Relaxed structures: Y3Cu4Zn2

Films of Y3Cu4Zn2 with (110) faces were cut to different thicknesses. Each has the bulk's composition, and bare surfaces. Indices refer to the conventional cell of the ordered crystal (C2/m). The in-plane lattice was held at the bulk's, and all atoms relaxed.

The (110) surface of Y3Cu4Zn2 (C2/m), 3.9 Å film, relaxed in r2SCAN:
9
Lattice="5.5856 -0.0658 0 -2.66 7.7172 0 0 0 15.7558" pbc="T T F"
Y 1.92 4.899 6.392
Zn -0.11 2.455 6.911
Cu 4.331 0.165 7.018
Cu 2.435 2.178 7.556
Y -0.96 7.038 7.878
Cu 3.89 4.115 8.2
Cu 1.995 6.128 8.737
Zn 0.85 3.903 8.845
Y 4.406 1.394 9.363

The (110) surface of Y3Cu4Zn2 (C2/m), 3.9 Å film, relaxed in PBEsol:
9
Lattice="5.4915 0 0 -2.5259 7.5836 0 0 0 15.7558" pbc="T T F"
Y 1.967 4.872 6.4
Zn -0.101 2.447 6.918
Cu 4.253 0.223 7.008
Cu 2.473 2.162 7.464
Y -0.862 6.933 7.878
Cu 3.819 4.121 8.292
Cu 2.039 6.059 8.748
Zn 0.902 3.836 8.838
Y 4.326 1.411 9.356

The (110) surface of Y3Cu4Zn2 (C2/m), 7.8 Å film, relaxed in r2SCAN:
18
Lattice="5.5856 -0.0658 0 -2.66 7.7172 0 0 0 19.6391" pbc="T T F"
Zn 0.29 1.979 6.619
Y 1.582 4.641 6.976
Cu 4.201 0.22 7.166
Cu -1.238 3.861 7.546
Cu 2.57 2.03 7.846
Y -1.189 6.895 7.788
Cu 1.65 6.571 9.099
Y -0.302 1.758 9.433
Zn -0.082 4.847 9.574
Zn 2.521 0.832 10.065
Y 2.741 3.921 10.206
Cu -1.87 6.825 10.54
Cu -0.131 3.649 11.793
Y 0.969 6.501 11.851
Cu 3.678 1.818 12.093
Cu -1.761 5.46 12.473
Y 0.858 1.038 12.663
Zn 2.149 3.7 13.02

The (110) surface of Y3Cu4Zn2 (C2/m), 7.8 Å film, relaxed in PBEsol:
18
Lattice="5.4915 0 0 -2.5259 7.5836 0 0 0 19.6391" pbc="T T F"
Zn 0.287 1.98 6.61
Y 1.611 4.618 7.005
Cu 4.136 0.246 7.157
Cu -1.183 3.83 7.579
Y -1.103 6.805 7.761
Cu 2.543 2.05 7.859
Cu 1.693 6.506 9.122
Y -0.266 1.741 9.413
Zn -0.043 4.807 9.598
Zn 2.508 0.824 10.041
Y 2.731 3.891 10.226
Cu -1.754 6.709 10.518
Cu -0.079 3.581 11.781
Y 1.042 6.41 11.879
Cu 3.648 1.802 12.06
Cu -1.671 5.386 12.483
Y 0.854 1.014 12.634
Zn 2.178 3.652 13.03

The (110) surface of Y3Cu4Zn2 (C2/m), 15.5 Å film, relaxed in r2SCAN:
36
Lattice="5.5856 -0.0658 0 -2.66 7.7172 0 0 0 27.4057" pbc="T T F"
Zn 0.383 2.088 6.686
Y 1.704 4.726 7.016
Cu 4.325 0.308 7.239
Cu -1.13 3.931 7.576
Y -1.08 7.005 7.786
Cu 2.689 2.106 7.903
Cu 1.779 6.616 9.147
Y -0.142 1.781 9.549
Zn 0.053 4.901 9.558
Zn 2.663 0.826 10.117
Y 2.876 3.967 10.272
Cu -1.729 6.786 10.563
Cu -0.006 3.657 11.713
Y 1.008 6.408 11.98
Cu 3.823 1.857 12.116
Cu -1.811 5.557 12.715
Y 1.017 0.893 12.872
Zn 2.094 3.66 13.127
Zn 3.745 0.66 14.279
Y -0.764 3.493 14.534
Cu -0.595 6.546 14.691
Cu 2.016 2.463 15.29
Y 2.171 5.63 15.426
Cu 0.26 0.729 15.693
Cu -0.677 5.317 16.843
Y 2.963 0.354 17.133
Zn 3.177 3.494 17.289
Zn -2.459 7.202 17.848
Y 0.395 2.605 17.857
Cu 1.401 5.421 18.258
Cu 3.15 2.214 19.503
Y -1.327 5.099 19.62
Cu 1.384 0.455 19.83
Cu 1.514 4.012 20.167
Y 1.475 7.312 20.39
Zn -0.129 2.298 20.72

The (110) surface of Y3Cu4Zn2 (C2/m), 15.5 Å film, relaxed in PBEsol:
36
Lattice="5.4915 0 0 -2.5259 7.5836 0 0 0 27.4057" pbc="T T F"
Zn 0.39 2.046 6.68
Y 1.731 4.676 7.035
Cu 4.262 0.297 7.226
Cu -1.075 3.866 7.608
Y -0.981 6.874 7.78
Cu 2.662 2.091 7.918
Cu 1.83 6.519 9.174
Y -0.109 1.733 9.522
Zn 0.1 4.822 9.581
Zn 2.643 0.804 10.112
Y 2.866 3.909 10.276
Cu -1.609 6.642 10.569
Cu 0.03 3.587 11.721
Y 1.081 6.309 12.001
Cu 3.785 1.847 12.095
Cu -1.697 5.438 12.72
Y 0.994 0.892 12.844
Zn 2.121 3.617 13.132
Zn 3.671 0.714 14.273
Y -0.694 3.438 14.562
Cu -0.528 6.476 14.686
Cu 2.007 2.484 15.311
Y 2.185 5.605 15.405
Cu 0.271 0.744 15.685
Cu -0.616 5.273 16.837
Y 2.925 0.421 17.129
Zn 3.149 3.527 17.294
Zn -2.326 7.092 17.825
Y 0.41 2.598 17.884
Cu 1.436 5.396 18.232
Cu 3.13 2.24 19.488
Y -1.244 5.04 19.626
Cu 1.376 0.465 19.798
Cu 1.53 4.034 20.18
Y 1.535 7.238 20.371
Zn -0.09 2.284 20.725
